Relaxed structures: CuIn5Se8

One point defect at a time was put into CuIn5Se8: In vacancy (4-fold site); Cu-on-In antisite (4-fold site); Cu-on-Se antisite (next to 1 Cu and 3 In). The perfect cell has 28 atoms. Its lattice was held, and the atoms relaxed.

CuIn5Se8 (started in F-43m), relaxed in r2SCAN+D3(BJ)-ATM:
{"group": "I-4m2", "cell": {"a": 7.932, "c": 11.217}, "sites": [["Cu", "2b", 0, 0, 0.5], ["In", "2c", 0, 0.5, 0.25], ["In", "8i", 0, 0.2634, 0.8682], ["Se", "8i", 0, 0.2315, 0.1157], ["Se", "8i", 0, 0.2526, 0.6263]]}

A neutral In vacancy (4-fold site) in CuIn5Se8 (F-43m), 28-atom cell, relaxed in r2SCAN:
{"group": "P-4m2", "cell": {"a": 7.966, "c": 11.265}, "sites": [["Cu", "2g", 0, 0.5, 0.7479], ["In", "1b", 0.5, 0.5, 0], ["In", "4j", 0, 0.2398, 0.1316], ["In", "4k", 0.2374, 0.5, 0.3815], ["Se", "4j", 0, 0.2499, 0.8811], ["Se", "4j", 0, 0.2559, 0.3699], ["Se", "4k", 0.2346, 0.5, 0.1326], ["Se", "4k", 0.2578, 0.5, 0.6261]]}

A neutral In vacancy (4-fold site) in CuIn5Se8 (F-43m), 28-atom cell, relaxed in PBEsol:
{"group": "P-4m2", "cell": {"a": 7.918, "c": 11.197}, "sites": [["Cu", "2g", 0, 0.5, 0.7484], ["In", "1b", 0.5, 0.5, 0], ["In", "4j", 0, 0.2385, 0.1324], ["In", "4k", 0.237, 0.5, 0.3828], ["Se", "4j", 0, 0.2521, 0.8809], ["Se", "4j", 0, 0.2536, 0.3718], ["Se", "4k", 0.2335, 0.5, 0.1338], ["Se", "4k", 0.2571, 0.5, 0.6276]]}

A neutral Cu-on-In antisite (4-fold site) in CuIn5Se8 (F-43m), 28-atom cell, relaxed in r2SCAN:
{"group": "P-4m2", "cell": {"a": 7.966, "c": 11.265}, "sites": [["Cu", "1d", 0, 0, 0.5], ["Cu", "2g", 0, 0.5, 0.7486], ["In", "1b", 0.5, 0.5, 0], ["In", "4j", 0, 0.2365, 0.1289], ["In", "4k", 0.2477, 0.5, 0.3838], ["Se", "4j", 0, 0.2491, 0.8799], ["Se", "4j", 0, 0.2551, 0.3735], ["Se", "4k", 0.2318, 0.5, 0.1348], ["Se", "4k", 0.2573, 0.5, 0.626]]}

A neutral Cu-on-In antisite (4-fold site) in CuIn5Se8 (F-43m), 28-atom cell, relaxed in PBEsol:
{"group": "P-4m2", "cell": {"a": 7.918, "c": 11.197}, "sites": [["Cu", "1d", 0, 0, 0.5], ["Cu", "2g", 0, 0.5, 0.749], ["In", "1b", 0.5, 0.5, 0], ["In", "4j", 0, 0.2355, 0.1294], ["In", "4k", 0.2474, 0.5, 0.3845], ["Se", "4j", 0, 0.2513, 0.8796], ["Se", "4j", 0, 0.2533, 0.3749], ["Se", "4k", 0.2304, 0.5, 0.1358], ["Se", "4k", 0.2561, 0.5, 0.6273]]}

A neutral Cu-on-Se antisite (next to 1 Cu and 3 In) in CuIn5Se8 (F-43m), 28-atom cell, relaxed in r2SCAN:
28
Lattice="-5.6327 0 -5.6327 -5.6327 0 5.6327 0 11.2654 0" pbc="T T T"
Se -4.34 9.932 -4.312
Se -4.239 4.233 -4.161
In -4.19 1.477 -4.126
In -7.104 7.148 -1.557
Se -4.231 1.45 -1.402
In -1.507 1.477 -1.443
In -4.219 4.177 -1.414
Se -1.472 4.233 -1.393
Se -7.074 9.878 -1.397
Se -6.978 4.345 -1.313
Se -4.302 6.972 -1.33
Se -1.321 9.932 -1.292
Cu -5.671 0.042 0.038
Se -6.869 6.941 1.237
Se -1.31 1.239 1.31
Se -4.32 4.345 1.346
Cu -1.352 6.96 1.352
Se -4.236 9.878 1.442
Se -7.09 1.469 1.457
In -7.13 4.212 1.497
In -4.076 7.148 1.471
In -1.503 9.691 1.503
In -2.804 2.774 2.804
In -8.388 8.424 2.755
Se -4.221 7.086 4.221
In -4.169 9.836 4.169
Se -4.356 1.335 4.356
Cu -5.447 5.448 5.447

A neutral Cu-on-Se antisite (next to 1 Cu and 3 In) in CuIn5Se8 (F-43m), 28-atom cell, relaxed in PBEsol:
28
Lattice="-5.5986 0 -5.5986 -5.5986 0 5.5986 0 11.1965 0" pbc="T T T"
Se -4.315 9.879 -4.295
In -4.167 1.473 -4.099
Se -4.225 4.217 -4.139
In -7.071 7.107 -1.546
Se -4.217 1.433 -1.382
In -1.5 1.473 -1.432
In -4.196 4.153 -1.402
Se -1.459 4.217 -1.374
Se -7.013 9.825 -1.392
Se -6.938 4.334 -1.301
Se -4.286 6.928 -1.312
Se -1.303 9.879 -1.284
Cu -5.635 0.038 0.036
Se -6.819 6.897 1.221
Se -1.298 1.205 1.298
Se -4.298 4.334 1.339
Cu -1.336 6.888 1.336
Se -7.035 1.45 1.436
Se -4.207 9.825 1.414
In -7.092 4.189 1.494
In -4.053 7.107 1.472
In -1.481 9.595 1.481
In -8.34 8.37 2.741
In -2.78 2.756 2.78
In -4.135 9.783 4.135
Se -4.206 7.038 4.206
Se -4.334 1.329 4.334
Cu -5.433 5.432 5.433

A neutral Cu-on-Se antisite (next to 1 Cu and 3 In) in CuIn5Se8 (F-43m), 28-atom cell, relaxed in r2SCAN+D3(BJ)-ATM:
28
Lattice="-5.6086 0 -5.6086 -5.6086 0 5.6086 0 11.2172 0" pbc="T T T"
Se -4.319 9.889 -4.293
In -4.174 1.472 -4.106
Se -4.23 4.221 -4.139
In -7.072 7.118 -1.562
Se -4.219 1.441 -1.39
In -1.503 1.472 -1.434
In -4.207 4.158 -1.402
Se -1.469 4.221 -1.379
Se -7.039 9.84 -1.39
Se -6.955 4.326 -1.305
Se -4.282 6.946 -1.326
Se -1.315 9.889 -1.29
Cu -5.65 0.042 0.041
Se -6.834 6.913 1.226
Se -1.305 1.226 1.305
Se -4.304 4.326 1.347
Cu -1.334 6.914 1.334
Se -7.058 1.463 1.45
Se -4.218 9.84 1.431
In -7.104 4.199 1.496
In -4.047 7.118 1.463
In -1.492 9.631 1.492
In -8.347 8.385 2.739
In -2.789 2.759 2.789
In -4.149 9.798 4.149
Se -4.206 7.057 4.206
Se -4.338 1.335 4.338
Cu -5.427 5.431 5.427
